Relaxed structures: MgZnSi2N4

Biaxial strain was applied to MgZnSi2N4 in the (001) plane. Positive strain is tensile. Indices refer to the conventional cell of the ordered crystal (P21). The atoms and the rest of the lattice relaxed, so that the only stress is the imposed one.

MgZnSi2N4 (P21), relaxed in PBEsol (VASP):
{"group": "P2_1", "cell": {"a": 5.253, "b": 5.021, "c": 6.347, "beta": 90.03}, "sites": [["Mg", "2a", 0.085, 0.9991, 0.627], ["N", "2a", 0.0585, 0.646, 0.0952], ["N", "2a", 0.1064, 0.5806, 0.6532], ["N", "2a", 0.3924, 0.0898, 0.1518], ["N", "2a", 0.4525, 0.1457, 0.5992], ["Si", "2a", 0.0714, 0.992, 0.1244], ["Si", "2a", 0.4269, 0.4922, 0.6265], ["Zn", "2a", 0.4163, 0.4947, 0.1221]]}

MgZnSi2N4 (P21), -0.75% biaxial strain in the (001) plane, relaxed in PBEsol (VASP):
{"group": "P2_1", "cell": {"a": 5.213, "b": 4.983, "c": 6.386, "beta": 90.04}, "sites": [["Mg", "2a", 0.083, 0.0006, 0.6272], ["N", "2a", 0.0579, 0.6448, 0.0949], ["N", "2a", 0.1045, 0.5806, 0.6534], ["N", "2a", 0.3942, 0.0897, 0.152], ["N", "2a", 0.4534, 0.1444, 0.5991], ["Si", "2a", 0.0716, 0.9922, 0.1243], ["Si", "2a", 0.4268, 0.4924, 0.6265], ["Zn", "2a", 0.4179, 0.4953, 0.122]]}

MgZnSi2N4 (P21), +0.75% biaxial strain in the (001) plane, relaxed in PBEsol (VASP):
{"group": "P2_1", "cell": {"a": 5.292, "b": 5.059, "c": 6.311, "beta": 90.03}, "sites": [["Mg", "2a", 0.0868, 0.9978, 0.6268], ["N", "2a", 0.0591, 0.6471, 0.0955], ["N", "2a", 0.1082, 0.5806, 0.6529], ["N", "2a", 0.3907, 0.0898, 0.1516], ["N", "2a", 0.4518, 0.1469, 0.5994], ["Si", "2a", 0.0711, 0.9917, 0.1244], ["Si", "2a", 0.427, 0.492, 0.6265], ["Zn", "2a", 0.4148, 0.4941, 0.1222]]}

MgZnSi2N4 (P21), +1.5% biaxial strain in the (001) plane, relaxed in PBEsol (VASP):
{"group": "P2_1", "cell": {"a": 5.332, "b": 5.096, "c": 6.277, "beta": 90.02}, "sites": [["Mg", "2a", 0.0885, 0.9966, 0.6266], ["N", "2a", 0.0596, 0.6482, 0.0958], ["N", "2a", 0.1099, 0.5804, 0.6527], ["N", "2a", 0.389, 0.0897, 0.1515], ["N", "2a", 0.4512, 0.148, 0.5996], ["Si", "2a", 0.0707, 0.9915, 0.1244], ["Si", "2a", 0.4272, 0.4919, 0.6265], ["Zn", "2a", 0.4134, 0.4937, 0.1223]]}

MgZnSi2N4 (P21), +1.5% biaxial strain in the (001) plane, other dimensions held, relaxed in PBEsol (VASP):
{"group": "P2_1", "cell": {"a": 5.332, "b": 5.096, "c": 6.348, "beta": 90.03}, "sites": [["Mg", "2a", 0.0874, 0.9978, 0.6268], ["N", "2a", 0.0587, 0.6478, 0.095], ["N", "2a", 0.1093, 0.5796, 0.6536], ["N", "2a", 0.3896, 0.0892, 0.1521], ["N", "2a", 0.4523, 0.1476, 0.5989], ["Si", "2a", 0.0705, 0.9916, 0.1244], ["Si", "2a", 0.4275, 0.492, 0.6265], ["Zn", "2a", 0.414, 0.4944, 0.1223]]}
